Relaxed structures: CaTiSb2

Films of CaTiSb2 with (11-20) faces were cut to different thicknesses. Each has the bulk's composition, and bare surfaces. Indices refer to the conventional cell of the ordered crystal (R3m). The in-plane lattice was held at the bulk's, and all atoms relaxed.

The (11-20) surface of CaTiSb2 (R3m), 4.0 Å film, relaxed in r2SCAN (VASP):
8
Lattice="7.7136 -0.0212 0 -2.1604 6.7644 0 0 0 15.0153" pbc="T T F"
Sb 0 6.679 6.127
Sb 3.989 4.552 6.37
Ca -0.956 3.386 6.57
Ti 3.008 2.221 7.378
Ti 1.928 5.604 7.637
Ca 0.124 0.004 8.446
Sb 5.069 1.17 8.645
Sb 1.08 3.297 8.888

The (11-20) surface of CaTiSb2 (R3m), 4.0 Å film, relaxed in PBEsol (VASP):
8
Lattice="7.6714 0.0132 0 -2.1188 6.634 0 0 0 15.0153" pbc="T T F"
Sb -0.001 6.551 6.127
Sb 4.018 4.523 6.444
Ca -0.911 3.29 6.549
Ti 2.977 2.2 7.36
Ti 1.918 5.517 7.655
Ca -1.971 6.607 8.467
Sb 5.077 1.206 8.571
Sb 1.059 3.234 8.888

The (11-20) surface of CaTiSb2 (R3m), 6.0 Å film, relaxed in r2SCAN (VASP):
12
Lattice="7.7136 -0.0212 0 -2.1604 6.7644 0 0 0 17.0306" pbc="T T F"
Sb 0.305 6.404 6.13
Ca -1.101 3.634 6.309
Sb 3.868 4.755 7.026
Ti 3.013 2.032 7.186
Sb 5.275 1.408 8.515
Sb 0.832 3.025 8.515
Ti 1.693 5.682 8.515
Ca -1.846 6.748 8.515
Ti 3.013 2.032 9.844
Sb 3.868 4.755 10.004
Ca -1.101 3.634 10.721
Sb 0.305 6.404 10.901

The (11-20) surface of CaTiSb2 (R3m), 6.0 Å film, relaxed in PBEsol (VASP):
12
Lattice="7.6714 0.0132 0 -2.1188 6.634 0 0 0 17.0306" pbc="T T F"
Sb 0.354 6.267 6.122
Ca -1.099 3.552 6.31
Sb 3.853 4.718 7.034
Ti 3.001 1.997 7.205
Sb 5.276 1.438 8.515
Sb 0.826 2.975 8.515
Ti 1.684 5.617 8.515
Ca -1.758 6.593 8.515
Ti 3.001 1.997 9.826
Sb 3.853 4.718 9.996
Ca -1.099 3.552 10.721
Sb 0.354 6.267 10.908

The (11-20) surface of CaTiSb2 (R3m), 8.1 Å film, relaxed in r2SCAN (VASP):
16
Lattice="7.7136 -0.0212 0 -2.1604 6.7644 0 0 0 19.0459" pbc="T T F"
Sb 0.272 6.465 6.186
Sb 3.801 4.661 6.335
Ca -1.005 3.57 6.534
Ti 3.046 2.174 7.012
Ti 1.978 5.605 8.237
Ca 5.519 6.717 8.194
Sb 5.026 1.547 8.648
Sb 1.16 2.917 8.712
Sb 0.079 6.299 10.334
Sb 3.946 4.929 10.398
Ti 3.059 2.223 10.809
Ca 6.599 3.335 10.852
Ti 1.965 5.556 12.033
Ca 0.075 0.188 12.512
Sb 4.881 1.279 12.711
Sb 1.352 3.083 12.86

The (11-20) surface of CaTiSb2 (R3m), 8.1 Å film, relaxed in PBEsol (VASP):
16
Lattice="7.6714 0.0132 0 -2.1188 6.634 0 0 0 19.0459" pbc="T T F"
Sb 0.299 6.332 6.221
Sb 3.82 4.606 6.427
Ca -0.973 3.477 6.582
Ti 3.023 2.142 7.051
Ca 5.52 6.632 8.203
Ti 1.988 5.522 8.275
Sb 5.007 1.56 8.686
Sb 1.153 2.872 8.749
Sb 0.093 6.189 10.297
Sb 3.947 4.877 10.36
Ti 3.048 2.205 10.77
Ca 6.579 3.315 10.843
Ti 1.964 5.458 11.995
Ca 0.086 0.16 12.464
Sb 4.88 1.289 12.619
Sb 1.358 3.015 12.824
